Mo2Al3 (I4/mmm)

Mo2Al3 was built from Ru2Al3 (I4/mmm) by replacing Ru by Mo.

PBE: plane-wave DFT (VASP), gave the structure
PET-MAD-S 1.6: machine-learned potential, relaxed for itself

Computing times, on virtual CPUs of a shared server
Method | k-points | Work | Runs | Total CPU time
PBE (VASP) | 12×12×12 | 4 cells of 5 atoms, relaxed, some with phonons, elastic constants and plasma energy | 47 | 3.8 h
r2SCAN (VASP) | 12×12×12 | 2 cells of 5 atoms, relaxed | 11 | 23 min
PET-MAD-S 1.6 | n/a | 4 cells of 5 atoms, relaxed, some with phonons and elastic constants | 55 | 2.2 min
This crystal was computed as one of a series. A total includes any relaxation, mostly from another method's geometry, and further runs for band edges, spin states, other properties or references, whose cells and meshes can differ.

The plasma energy is the unscreened one, from the bands' slopes on the Fermi surface, which was sampled on a fine grid of its own, and not on the k-mesh. It is not the plasmon's energy, which is shifted by transitions between bands. Among metals that have been measured, Drude fits to optical data mostly come within 10% of such values for simple and noble metals. They are up to about 40% lower for transition metals and their compounds, and lower still for strongly correlated ones. The mean over directions is a root mean square. The product ρλ of resistivity and mean free path follows from the Fermi surface alone, which was sampled on a fine grid of its own, and not on the k-mesh. It assumes one mean free path λ for all electrons, and gives neither ρ nor λ by itself. The smaller it is, the less resistivity a thin film's or wire's surfaces add. As a guide to real films it is rough: among metals that have been measured, fits to resistivity against thickness match it for some, and are larger for most, at times tenfold. The mean over directions is a harmonic one.

The crystal is tetragonal (I4/mmm). Its primitive cell in extended XYZ format, in Å:
5
Lattice="0 -3.3427 0 -3.3427 0 0 1.6713 -1.6713 -6.9365" pbc="T T T"
Al 0 0 0
Al 0 -3.343 -2.718
Al -1.671 -1.671 -4.218
Mo 0 -3.343 -5.65
Mo -1.671 -1.671 -1.286

Property | Method and value
Formation energy (eV/atom) | PBE gives −0.099, PET-MAD-S 1.6 gives −0.122
Volume per atom (Å³) | PBE gives 15.50, PET-MAD-S 1.6 gives 15.38
Drude plasma energy (mean over directions), in eV | PBE gives 4.18
Resistivity times mean free path, ρλ (mean over directions), in 10⁻¹⁶ Ω m² | PBE gives 12.8

It has no band gap in PBE, and the states at the Fermi level are mainly Mo d.

At 0 K, PBE finds no imaginary vibration at the zone centre.